Relaxed structures: SnO

Biaxial strain was applied to a sheet of SnO in its plane. Positive strain is tensile. Only the atoms relaxed in the strained cells.

A sheet of SnO, +1.5% biaxial strain in its plane, relaxed in PBE (VASP):
4
Lattice="3.9072 0 0 0 3.9072 0 0 0 15.3118" pbc="T T F"
Sn 1.954 0 6.496
O 0 0 7.656
O 1.954 1.954 7.656
Sn 0 1.954 8.816

A sheet of SnO, +3% biaxial strain in its plane, relaxed in PBE (VASP):
4
Lattice="3.9649 0 0 0 3.9649 0 0 0 15.3118" pbc="T T F"
Sn 1.982 0 6.516
O 0 0 7.656
O 1.982 1.982 7.656
Sn 0 1.982 8.796

A sheet of SnO, +6% biaxial strain in its plane, relaxed in PBE (VASP):
4
Lattice="4.0804 0 0 0 4.0804 0 0 0 15.3118" pbc="T T F"
Sn 2.04 0 6.559
O 0 0 7.656
O 2.04 2.04 7.656
Sn 0 2.04 8.753
